Crystal record: Cs3InCl6 (R-3)

This crystal was modelled from K3InCl6 (R-3) by replacing K by Cs.

How was it computed?
We optimised the atoms and lattice with plane-wave HSE06 in our DFT code, keeping the symmetry. We then ran MS2 (GPAW) on the result. For comparison we relaxed it with r2SCAN (our DFT code) and the machine-learned potential PET-OMAD-S.

Computing times, on virtual CPUs of a shared AMD EPYC server
Method | k-points | One run
HSE06 (our DFT code) | 4×4×4 | 65 s on 4 CPUs
r2SCAN (our DFT code) | 4×4×4 | 59 s on 1 CPU
MS2 (GPAW) | 4×4×4 | not given
Hartree-Fock (our DFT code) | 2×2×2 | 82 s on 1 CPU
PET-OMAD-S | n/a | under 1 s on 1 CPU
One run is the wall time to compute the 10-atom cell from scratch, at fixed geometry with those k-points, plus any analysis of its bands, orbitals and charges, which differs between methods. Semilocal runs correct the energies, forces and stresses of Hartree-Fock (our DFT code) for a coarse k-mesh, and a single run's time leaves them out.

Where are the atoms?
{"space_group": "R-3 (No. 148, hexagonal axes)", "abc_angstrom": [8.342, 8.342, 18.911], "angles": [90, 90, 120], "sites": [["Cl", "18f", 0.0629, 0.4483, 0.244], ["Cs", "3a", 0, 0, 0], ["Cs", "6c", 0, 0, 0.2639], ["In", "3b", 0, 0, 0.5]]}

Cs has 6 Cl at 3.40 to 3.65 Å; In has 6 Cl at 2.54 Å.

What does the calculation predict?
Property | Method and value
Band gap (eV) | HSE06 gives 5.19, r2SCAN gives 4.44, MS2 gives 4.41
Formation energy (eV/atom) | HSE06 gives −1.822, r2SCAN gives −1.979, PET-OMAD-S gives −1.731
Volume per atom (Å³) | HSE06 gives 37.99, r2SCAN gives 37.13, PET-OMAD-S gives 35.98
Harmonic-mean electron mass (m_e) | r2SCAN gives 0.682
Harmonic-mean hole mass (m_e) | r2SCAN gives 3.33

In HSE06 the gap is indirect. Hartree-Fock typically makes a semiconductor's gap 5.9 eV too wide. Hartree-Fock in our DFT code disagrees on the band gap, giving 12.11 eV. BLYP in our DFT code disagrees on the volume per atom, giving 41.45 Å³.

What is known of its stability?
At 0 K, HSE06 finds no imaginary vibration at the zone centre, though PBEsol in the program VASP finds almost no stiffness against one strain.